Relaxed structures: Cd2Sn2AsP3

One point defect at a time was put into Cd2Sn2AsP3: As vacancy; As-on-Cd antisite. The perfect cell has 32 atoms. Its lattice was held, and the atoms relaxed.

A neutral As vacancy in Cd2Sn2AsP3 (C2), 32-atom cell, relaxed in r2SCAN:
{"group": "C2", "cell": {"a": 11.998, "b": 11.937, "c": 13.132, "beta": 116.97}, "sites": [["As", "2a", 0, 0.3104, 0], ["As", "2a", 0, 0.8093, 0], ["As", "2b", 0, 0.0634, 0.5], ["Cd", "4c", 0.064, 0.1878, 0.3638], ["Cd", "4c", 0.0643, 0.937, 0.8689], ["Cd", "4c", 0.0694, 0.4341, 0.8701], ["Cd", "4c", 0.0759, 0.7106, 0.3558], ["P", "4c", 0.1274, 0.5566, 0.2497], ["P", "4c", 0.1308, 0.3104, 0.7443], ["P", "4c", 0.1335, 0.8074, 0.7484], ["P", "4c", 0.1338, 0.0538, 0.2519], ["P", "4c", 0.2414, 0.3187, 0.4985], ["P", "4c", 0.2494, 0.0628, 0.9983], ["Sn", "4c", 0.1614, 0.4508, 0.6091], ["Sn", "4c", 0.186, 0.179, 0.1254], ["Sn", "4c", 0.1883, 0.9339, 0.6219], ["Sn", "4c", 0.191, 0.684, 0.1282]]}

A neutral As vacancy in Cd2Sn2AsP3 (C2), 32-atom cell, relaxed in PBE:
{"group": "C2", "cell": {"a": 12.102, "b": 12.037, "c": 13.272, "beta": 116.91}, "sites": [["As", "2a", 0, 0.3116, 0], ["As", "2a", 0, 0.8104, 0], ["As", "2b", 0, 0.065, 0.5], ["Cd", "4c", 0.0643, 0.9378, 0.8688], ["Cd", "4c", 0.065, 0.1875, 0.3634], ["Cd", "4c", 0.0694, 0.4341, 0.8693], ["Cd", "4c", 0.076, 0.7116, 0.3546], ["P", "4c", 0.1269, 0.5567, 0.2496], ["P", "4c", 0.1299, 0.3095, 0.7443], ["P", "4c", 0.133, 0.8082, 0.7489], ["P", "4c", 0.1341, 0.0535, 0.252], ["P", "4c", 0.2417, 0.3178, 0.4984], ["P", "4c", 0.2496, 0.0619, 0.9989], ["Sn", "4c", 0.1612, 0.4495, 0.6092], ["Sn", "4c", 0.1863, 0.1792, 0.1255], ["Sn", "4c", 0.1881, 0.934, 0.6217], ["Sn", "4c", 0.1911, 0.6836, 0.1278]]}

A neutral As-on-Cd antisite in Cd2Sn2AsP3 (C2), 32-atom cell, spin-polarized, relaxed in r2SCAN:
32
Lattice="5.9685 5.9988 0.011 -5.9685 5.9988 0.011 0 -5.9771 11.6923" pbc="T T T"
Sn -2.961 8.92 0.025
P -1.568 1.478 1.454
As 1.457 4.409 1.482
As -4.463 4.479 1.482
P -1.512 7.447 1.495
Sn 3.026 5.9 2.91
Cd -0.139 2.907 3.04
Sn -2.988 6.017 2.97
Cd 0.04 8.848 3.001
P 1.494 1.46 4.405
P 4.556 4.491 4.362
P 1.538 7.278 4.373
P -1.558 4.562 4.535
Sn -0.025 0.027 5.825
Cd 2.975 3.049 5.796
As -3.278 3.364 5.756
Sn 0.1 5.928 5.883
As -1.625 1.695 7.131
As 4.579 1.536 7.293
P 1.52 -1.296 7.389
P 1.502 4.463 7.358
Cd -2.975 0.015 8.748
Sn 0.113 -2.952 8.773
Sn -0.019 3.033 8.77
Cd 3.083 0.083 8.929
P -1.438 -1.512 10.176
P -4.438 1.535 10.227
P 1.479 1.597 10.239
P -1.469 4.438 10.304
Sn -2.945 -2.97 11.649
Cd -0.023 -5.922 11.669
Cd -0.008 0.045 11.66

A neutral As-on-Cd antisite in Cd2Sn2AsP3 (C2), 32-atom cell, spin-polarized, relaxed in PBE:
32
Lattice="6.0184 6.051 0.0114 -6.0184 6.051 0.0114 0 -6.0286 11.8241" pbc="T T T"
Sn -2.982 9.05 0.043
P -1.542 1.52 1.477
As -4.51 4.529 1.477
As 1.477 4.545 1.52
P -1.515 7.542 1.513
Cd -0.06 2.948 3.034
Sn -2.987 6.062 2.984
Sn 3.051 6.071 2.981
Cd -0.021 9.014 3.021
P 1.533 1.47 4.441
P 4.539 4.577 4.425
P -1.484 4.598 4.498
P 1.527 7.512 4.488
As -3.112 3.166 5.848
Sn 0.022 -0.008 5.873
Cd 2.977 3.094 5.863
Sn 0.058 6.028 5.953
As -1.559 1.587 7.321
P 1.501 -1.491 7.373
As 4.52 1.527 7.397
P 1.504 4.537 7.423
Sn 0.051 -3.01 8.885
Cd -3.053 -0.021 8.922
Cd 3.012 -0.042 8.946
Sn 0.016 3.079 8.89
P -1.466 -1.526 10.323
P 1.507 1.569 10.326
P -4.485 1.575 10.375
P -1.486 4.5 10.4
Cd -0.04 -5.965 11.786
Cd -0.034 0.078 11.777
Sn 3.043 3.029 11.792
